Computed properties of MnGa2SiO6 (P-6m2)

This crystal was derived from MnGa2GeO6 (P-6m2; itself made from InFeO3 by substitution) by replacing Ge by Si.

How was it computed?
VASP relaxed the cell in PBEsol, with PBE PAW potentials (O, Si, Mn_pv, Ga_d), a 520 eV cutoff, Gaussian smearing of 0.1 eV. A copy was also relaxed with the machine-learned potential PET-OMat-S.

Computing times, on virtual CPUs of a shared server
Method | k-points | One run
PBEsol (VASP) | 12×12×3 | 3.3 min on 2 CPUs
PET-OMat-S | n/a | under 1 s on 1 CPU
One run is the wall time to compute the 10-atom cell from scratch, at fixed geometry with those k-points, plus any analysis of its bands, orbitals and charges, which differs between methods.

A machine-learned potential finds that this structure, once disturbed, distorts and gains at least 103 meV per atom. The density of states is a broadened average over interpolated bands, and can be 20% or more from the value at the Fermi level itself. PBEsol often misses the gap of magnetic compounds like this one. The formation energy's elemental references include antiferromagnetic fcc Mn. The spins were started parallel, and another order may lie lower.

Where are the atoms?
The crystal is hexagonal (P-6m2). Its primitive cell in fractional coordinates:
a, b, c = 3.157, 3.157, 12.122 Å; α, β, γ = 90°, 90°, 120°
O 0.6667 0.3333 0.5
O 0.6667 0.3333 0
O 0.3333 0.6667 0.1962
O 0 0 0.6409
O 0.3333 0.6667 0.8038
O 0 0 0.3591
Mn 0.3333 0.6667 0
Ga 0.6667 0.3333 0.2577
Ga 0.6667 0.3333 0.7423
Si 0 0 0.5

What does the calculation predict?
Property | Method and value
Formation energy (eV/atom) | PBEsol gives −1.830
Spin moment per atom (μB) | PBEsol gives 0.44
Volume per atom (Å³) | PBEsol gives 10.47, PET-OMat-S gives 11.06
Density of states at E_F (states/eV per atom) | PBEsol gives 0.15

It has no band gap in PBEsol.

What is known of its stability?
At 0 K, PET-OMat-S finds it unstable against strain.